Relaxed structures: CrSSe

In CrSSe, every Cr atom was replaced by Mn or W. Each began in the structure of CrSSe, and the atoms and the lattice relaxed within its symmetry.

CrSSe (P2/m), unstable to distortion according to a learned potential, relaxed in rev-vdW-DF2 (VASP) (doubtful):
{"group": "P2/m", "cell": {"a": 5.417, "b": 3.13, "c": 6.145, "beta": 91.69}, "sites": [["Cr", "1a", 0, 0, 0], ["Cr", "1e", 0.5, 0.5, 0], ["S", "2m", 0.3257, 0, 0.7681], ["Se", "2n", 0.176, 0.5, 0.2644]]}

CrSSe (P2/m), unstable to distortion according to a learned potential, relaxed in vdW-DF-C09 (SIESTA) (doubtful):
{"group": "P2/m", "cell": {"a": 5.401, "b": 3.126, "c": 6.046, "beta": 91.97}, "sites": [["Cr", "1a", 0, 0, 0], ["Cr", "1e", 0.5, 0.5, 0], ["S", "2m", 0.3244, 0, 0.7646], ["Se", "2n", 0.1777, 0.5, 0.2722]]}

MnSSe (P2/m), spin-polarized, relaxed in vdW-DF-C09 (SIESTA):
{"group": "P2/m", "cell": {"a": 5.532, "b": 3.356, "c": 5.865, "beta": 91.08}, "sites": [["Mn", "1a", 0, 0, 0], ["Mn", "1f", 0, 0.5, 0.5], ["S", "2m", 0.2296, 0, 0.6732], ["Se", "2n", 0.2729, 0.5, 0.1726]]}

WSSe (P2/m), unstable to distortion according to a learned potential, relaxed in rev-vdW-DF2 (VASP):
{"group": "P2/m", "cell": {"a": 5.598, "b": 3.235, "c": 6.387, "beta": 92.21}, "sites": [["S", "2m", 0.3229, 0, 0.7564], ["Se", "2n", 0.1794, 0.5, 0.2757], ["W", "1a", 0, 0, 0], ["W", "1e", 0.5, 0.5, 0]]}

WSSe (P2/m), unstable to distortion according to a learned potential, relaxed in vdW-DF-C09 (SIESTA):
{"group": "P2/m", "cell": {"a": 5.586, "b": 3.233, "c": 6.264, "beta": 92.27}, "sites": [["S", "2m", 0.3228, 0, 0.7521], ["Se", "2n", 0.18, 0.5, 0.2843], ["W", "1a", 0, 0, 0], ["W", "1e", 0.5, 0.5, 0]]}

WSSe (P2/m), held on the lattice of CrSSe, relaxed in rev-vdW-DF2 (VASP):
{"group": "P2/m", "cell": {"a": 5.417, "b": 3.13, "c": 6.146, "beta": 91.68}, "sites": [["S", "2m", 0.3257, 0, 0.7407], ["Se", "2n", 0.1776, 0.5, 0.2914], ["W", "1a", 0, 0, 0], ["W", "1e", 0.5, 0.5, 0]]}

WSSe (P2/m), held on the lattice of CrSSe, relaxed in vdW-DF-C09 (SIESTA):
{"group": "P2/m", "cell": {"a": 5.401, "b": 3.126, "c": 6.046, "beta": 91.94}, "sites": [["S", "2m", 0.3247, 0, 0.7372], ["Se", "2n", 0.1796, 0.5, 0.2986], ["W", "1a", 0, 0, 0], ["W", "1e", 0.5, 0.5, 0]]}
